Relaxed structures: KSbO3

In KSbO3, a fraction x of the Sb atoms was replaced by Bi. Every composition used one cell of 10 atoms with 2 of these sites, and the atoms and the lattice relaxed.

K2BiSbO6 (R3), relaxed in LDA (CP2K):
{"group": "R3", "cell": {"a": 5.554, "c": 17.757}, "sites": [["Bi", "3a", 0, 0, 0.8384], ["K", "3a", 0, 0, 0.3605], ["K", "3a", 0, 0, 0.6416], ["O", "9b", 0.0687, 0.3381, 0.7662], ["O", "9b", 0.0708, 0.7145, 0.8996], ["Sb", "3a", 0, 0, 0.162]]}
